Crystal record: HfTaC (P3m1)

HfTaC was derived from HfMoC (P3m1; itself made from Ta2C by substitution) by replacing Mo by Ta.

PBEsol: plane-wave DFT, gave the structure
PET-MAD-S 1.6: machine-learned potential, relaxed for itself

Computing times, on virtual CPUs of a shared Intel Xeon (Granite Rapids) server
Method | k-points | One run
PBEsol | 14×14×8 | 38 s on 1 CPU
r2SCAN | 14×14×8 | 73 s on 1 CPU
PET-MAD-S 1.6 | n/a | under 1 s on 1 CPU
One run is the wall time to compute the 3-atom cell from scratch, at fixed geometry with those k-points, plus any analysis of its bands, orbitals and charges, which differs between methods.

The formation energy's elemental references include diamond-cubic C. The plasma energy is the unscreened one, from the bands' slopes on the Fermi surface, which was sampled on a fine grid of its own, and not on the k-mesh. It is not the plasmon's energy, which is shifted by transitions between bands. Among metals that have been measured, Drude fits to optical data mostly come within 10% of such values for simple and noble metals. They are up to about 40% lower for transition metals and their compounds, and lower still for strongly correlated ones. The mean over directions is a root mean square. Spin-orbit coupling can matter with Hf and Ta: in tests on metals with 5d elements, it lowered the plasma energy by 5% typically and 17% at most. The product ρλ of resistivity and mean free path follows from the Fermi surface alone, which was sampled on a fine grid of its own, and not on the k-mesh. It assumes one mean free path λ for all electrons, and gives neither ρ nor λ by itself. The smaller it is, the less resistivity a thin film's or wire's surfaces add. As a guide to real films it is rough: among metals that have been measured, fits to resistivity against thickness match it for some, and are larger for most, at times tenfold. The mean over directions is a harmonic one. Spin-orbit coupling can matter with Hf and Ta: in tests on W and Pt, it raised ρλ by 10 to 25%.

The crystal is trigonal (P3m1). Its primitive cell in extended XYZ format, in Å:
3
Lattice="3.1529 0 0 -1.5765 2.7305 0 0 0 5.0887" pbc="T T T"
C 0 0 0.045
Ta 0 1.82 1.251
Hf 1.576 0.91 3.793

Formation energy (eV/atom): PBEsol gives −0.635, PET-MAD-S 1.6 gives −0.759
Volume per atom (Å³): PBEsol gives 14.60, PET-MAD-S 1.6 gives 14.82
Drude plasma energy (mean over directions), in eV: PBEsol gives 4.56
Resistivity times mean free path, ρλ (mean over directions), in 10⁻¹⁶ Ω m²: PBEsol gives 8.4

It has no band gap in PBEsol, and the states at the Fermi level are mainly Ta d and Hf d.

At 0 K, PBEsol finds it unstable against strain.